Crystal record: Dy5Fe2Rh12C10 (Fmmm)

The starting structure is that of Sr5Rh14B10 (Fmmm), with Sr replaced by Dy, the Rh on one of its sites replaced by Fe, and B replaced by C.

Method
VASP relaxed the atoms and the lattice in PBE, with PBE PAW potentials (C, Fe_pv, Rh_pv, Dy_3), a 520 eV cutoff, Gaussian smearing of 0.1 eV and 6×6×6 k-points along the computed cell's own vectors. The spins are collinear and spin–orbit coupling is left out, so no moment has an orbital part. An atom's moment is the part within a sphere round it, so the atoms' moments needn't add up to the cell's.

Computing times, on virtual CPUs of a shared server
Method | k-points | Work | Runs | Total CPU time
PBE (VASP) | 6×6×6 | 1 cell of 29 atoms, relaxed | 4 | 14 h
A total includes any relaxation, mostly from another method's geometry, and further runs for band edges, spin states, other properties or references, whose cells and meshes can differ.

A machine-learned potential finds that the relaxed structure, once disturbed, distorts and gains about 25 meV per atom or more. The 4f electrons of Dy are frozen in the core, as in Dy³⁺, so no computed moment includes theirs. By Hund's rules the free ion has 10 μB, from spin and orbit together, and a crystal's field can lower that. The PBE formation energy is against the pure elements, each relaxed by the same method, and has no fitted corrections. In a test on known compounds, such values lay typically 0.05 eV per atom from measured enthalpies, and over 0.18 in one case of ten. It doesn't show whether the crystal is stable against other compounds.

Structure
The crystal is orthorhombic (Fmmm). Its 29-atom cell in extended XYZ format, in Å:
29
Lattice="5.3044 0 0 -2.6522 -4.5398 0 -2.6522 0 -15.3493" pbc="T T T"
C 2.652 -1.567 -9.222
C -2.652 -2.973 -6.128
C 0 -1.567 -6.128
C 0 -2.973 -9.222
C -2.652 -1.58 -12.415
C 2.652 -2.96 -2.934
C 0 -1.58 -2.934
C 0 -2.96 -12.415
C 0 -0.735 0
C 2.652 -3.805 0
Fe 0 0 -1.934
Fe 2.652 0 -13.415
Rh -1.326 -2.27 -7.675
Rh 1.326 -2.27 -7.675
Rh -1.326 -2.27 -10.737
Rh -1.326 -2.27 -4.612
Rh 1.326 -2.27 -4.612
Rh 1.326 -2.27 -10.737
Rh -1.326 -2.27 -13.877
Rh -1.326 -2.27 -1.472
Rh 1.326 -2.27 -1.472
Rh 1.326 -2.27 -13.877
Rh 0 0 -4.81
Rh 2.652 0 -10.54
Dy 0 0 -8.985
Dy 2.652 0 -6.364
Dy 0 0 -12.217
Dy 2.652 0 -3.132
Dy 2.652 0 0

Spin moments in μB, without the 4f electrons of Dy, in the same order of atoms:
PBE: 0.00 0.00 0.00 0.00 0.00 0.00 0.00 0.00 0.00 0.00 0.00 0.00 0.00 0.00 0.00 0.00 0.00 0.00 0.00 0.00 0.00 0.00 0.00 0.00 0.00 0.00 0.00 0.00 0.00

Results
Net spin moment of the 29-atom cell, without the 4f electrons of Dy: PBE gives 0.00 μB
Formation energy: PBE gives −0.019 eV/atom
Volume: PBE gives 12.75 Å³ per atom

In PBE the state given has no atom with a moment of 0.1 μB or more, and no gap or one of under 0.1 eV. Its spins started with sizes of 3 μB on Fe. The crystal was first relaxed from a start with parallel spins, and one other pattern of signs was then tried at that geometry. That ended with much the same moments as the first. An order that wasn't tried may lie lower. The relaxation kept the symmetry of the atoms and their starting spins. Any distortions of under 0.02 Å were then averaged out.